Relaxed structures: AlP

A uniaxial stress strained AlP along [111]. Positive strain is tensile. The atoms and the rest of the lattice relaxed, so that the only stress is the imposed one.

AlP (F-43m), relaxed in PBEsol (GPAW):
{"group": "F-43m", "cell": {"a": 5.476}, "sites": [["Al", "4a", 0, 0, 0], ["P", "4c", 0.25, 0.25, 0.25]]}

AlP (F-43m), relaxed in RPBE (ABINIT):
{"group": "F-43m", "cell": {"a": 5.521}, "sites": [["Al", "4a", 0, 0, 0], ["P", "4c", 0.25, 0.25, 0.25]]}

AlP (F-43m), relaxed in LAK (VASP):
{"group": "F-43m", "cell": {"a": 5.497}, "sites": [["Al", "4a", 0, 0, 0], ["P", "4c", 0.25, 0.25, 0.25]]}

AlP (F-43m), -1% uniaxial strain along [111], relaxed in PBEsol (GPAW):
{"group": "R3m", "cell": {"a": 3.881, "c": 9.39}, "sites": [["Al", "3a", 0, 0, 0.9993], ["P", "3a", 0, 0, 0.2507]]}

AlP (F-43m), -1% uniaxial strain along [111], relaxed in RPBE (ABINIT):
{"group": "R3m", "cell": {"a": 3.912, "c": 9.467}, "sites": [["Al", "3a", 0, 0, 0.9994], ["P", "3a", 0, 0, 0.2506]]}

AlP (F-43m), -1% uniaxial strain along [111], relaxed in LAK (VASP):
{"group": "R3m", "cell": {"a": 3.894, "c": 9.426}, "sites": [["Al", "3a", 0, 0, 0.9994], ["P", "3a", 0, 0, 0.2506]]}

AlP (F-43m), +1% uniaxial strain along [111], relaxed in PBEsol (GPAW):
{"group": "R3m", "cell": {"a": 3.864, "c": 9.58}, "sites": [["Al", "3a", 0, 0, 0.9994], ["P", "3a", 0, 0, 0.7506]]}

AlP (F-43m), +1% uniaxial strain along [111], relaxed in RPBE (ABINIT):
{"group": "R3m", "cell": {"a": 3.897, "c": 9.659}, "sites": [["Al", "3a", 0, 0, 0.9995], ["P", "3a", 0, 0, 0.7505]]}

AlP (F-43m), +1% uniaxial strain along [111], relaxed in LAK (VASP):
{"group": "R3m", "cell": {"a": 3.88, "c": 9.616}, "sites": [["Al", "3a", 0, 0, 0.0005], ["P", "3a", 0, 0, 0.2495]]}

AlP (F-43m), +2% uniaxial strain along [111], relaxed in PBEsol (GPAW):
{"group": "R3m", "cell": {"a": 3.856, "c": 9.675}, "sites": [["Al", "3a", 0, 0, 0.9989], ["P", "3a", 0, 0, 0.7511]]}

AlP (F-43m), +2% uniaxial strain along [111], relaxed in RPBE (ABINIT):
{"group": "R3m", "cell": {"a": 3.89, "c": 9.754}, "sites": [["Al", "3a", 0, 0, 0.999], ["P", "3a", 0, 0, 0.751]]}

AlP (F-43m), +2% uniaxial strain along [111], relaxed in LAK (VASP):
{"group": "R3m", "cell": {"a": 3.873, "c": 9.712}, "sites": [["Al", "3a", 0, 0, 0.999], ["P", "3a", 0, 0, 0.751]]}

AlP (F-43m), +2% uniaxial strain along [111], other dimensions held, relaxed in PBEsol (GPAW):
{"group": "R3m", "cell": {"a": 3.872, "c": 9.675}, "sites": [["Al", "3a", 0, 0, 0.0009], ["P", "3a", 0, 0, 0.2491]]}

AlP (F-43m), +2% uniaxial strain along [111], other dimensions held, relaxed in RPBE (ABINIT):
{"group": "R3m", "cell": {"a": 3.904, "c": 9.754}, "sites": [["Al", "3a", 0, 0, 0.9992], ["P", "3a", 0, 0, 0.7508]]}

AlP (F-43m), +2% uniaxial strain along [111], other dimensions held, relaxed in LAK (VASP):
{"group": "R3m", "cell": {"a": 3.887, "c": 9.712}, "sites": [["Al", "3a", 0, 0, 0.0008], ["P", "3a", 0, 0, 0.2492]]}
